Relaxed structures: In4P3As

In In4P3As, every In atom was replaced by Al or Ga. Each began in the structure of In4P3As, and the atoms and the lattice relaxed within its symmetry.

In4P3As (R3m), relaxed in PBEsol (VASP):
{"group": "R3m", "cell": {"a": 4.194, "c": 41.096}, "sites": [["As", "3a", 0, 0, 0.1878], ["In", "3a", 0, 0, 0.0006], ["In", "3a", 0, 0, 0.2518], ["In", "3a", 0, 0, 0.4982], ["In", "3a", 0, 0, 0.7494], ["P", "3a", 0, 0, 0.4362], ["P", "3a", 0, 0, 0.6874], ["P", "3a", 0, 0, 0.9386]]}

In4P3As (R3m), relaxed in LDA (Quantum ESPRESSO):
{"group": "R3m", "cell": {"a": 4.153, "c": 40.698}, "sites": [["As", "3a", 0, 0, 0.1878], ["In", "3a", 0, 0, 0.0006], ["In", "3a", 0, 0, 0.2518], ["In", "3a", 0, 0, 0.4982], ["In", "3a", 0, 0, 0.7494], ["P", "3a", 0, 0, 0.4363], ["P", "3a", 0, 0, 0.6874], ["P", "3a", 0, 0, 0.9385]]}

Al4P3As (R3m), relaxed in LDA (Quantum ESPRESSO):
{"group": "R3m", "cell": {"a": 3.877, "c": 37.987}, "sites": [["Al", "3a", 0, 0, 0.0006], ["Al", "3a", 0, 0, 0.2518], ["Al", "3a", 0, 0, 0.4981], ["Al", "3a", 0, 0, 0.7494], ["As", "3a", 0, 0, 0.1878], ["P", "3a", 0, 0, 0.4362], ["P", "3a", 0, 0, 0.6874], ["P", "3a", 0, 0, 0.9386]]}

Ga4P3As (R3m), relaxed in PBEsol (VASP):
{"group": "R3m", "cell": {"a": 3.883, "c": 38.046}, "sites": [["As", "3a", 0, 0, 0.1877], ["Ga", "3a", 0, 0, 0.0006], ["Ga", "3a", 0, 0, 0.2519], ["Ga", "3a", 0, 0, 0.498], ["Ga", "3a", 0, 0, 0.7494], ["P", "3a", 0, 0, 0.4362], ["P", "3a", 0, 0, 0.6875], ["P", "3a", 0, 0, 0.9387]]}

Ga4P3As (R3m), relaxed in LDA (Quantum ESPRESSO):
{"group": "R3m", "cell": {"a": 3.851, "c": 37.725}, "sites": [["As", "3a", 0, 0, 0.1877], ["Ga", "3a", 0, 0, 0.0006], ["Ga", "3a", 0, 0, 0.2519], ["Ga", "3a", 0, 0, 0.4981], ["Ga", "3a", 0, 0, 0.7494], ["P", "3a", 0, 0, 0.4363], ["P", "3a", 0, 0, 0.6875], ["P", "3a", 0, 0, 0.9386]]}
